Relaxed structures: Al4P3As

In Al4P3As, every P atom was replaced by N or Sb. Each began in the structure of Al4P3As, and the atoms and the lattice relaxed within its symmetry.

Al4N3As (Amm2), relaxed in PBE (VASP):
{"group": "Amm2", "cell": {"a": 3.261, "b": 6.802, "c": 9.58}, "sites": [["Al", "2a", 0, 0, 0.5371], ["Al", "2a", 0, 0, 0.9995], ["Al", "4e", 0.5, 0.2165, 0.7351], ["As", "2b", 0.5, 0, 0.3664], ["N", "2b", 0.5, 0, 0.8742], ["N", "4d", 0, 0.2484, 0.6262]]}

Al4Sb3As (Amm2), relaxed in PBE (VASP):
{"group": "Amm2", "cell": {"a": 4.322, "b": 8.644, "c": 12.21}, "sites": [["Al", "2a", 0, 0, 0], ["Al", "2a", 0, 0, 0.4908], ["Al", "4e", 0.5, 0.2386, 0.2548], ["As", "2b", 0.5, 0, 0.3756], ["Sb", "2b", 0.5, 0, 0.8738], ["Sb", "4d", 0, 0.2494, 0.6252]]}
